Relaxed structures: K2TaNbO6

In K2TaNbO6, every Ta atom was replaced by Sb or Bi. Each began in the structure of K2TaNbO6, and the atoms and the lattice relaxed within its symmetry.

K2BiNbO6 (P4/mmm), held on the lattice of K2TaNbO6, relaxed in PBEsol (VASP):
{"group": "P4/mmm", "cell": {"a": 3.988, "c": 7.977}, "sites": [["Bi", "1c", 0.5, 0.5, 0], ["K", "2g", 0, 0, 0.256], ["Nb", "1d", 0.5, 0.5, 0.5], ["O", "2e", 0, 0.5, 0.5], ["O", "2f", 0, 0.5, 0], ["O", "2h", 0.5, 0.5, 0.2589]]}
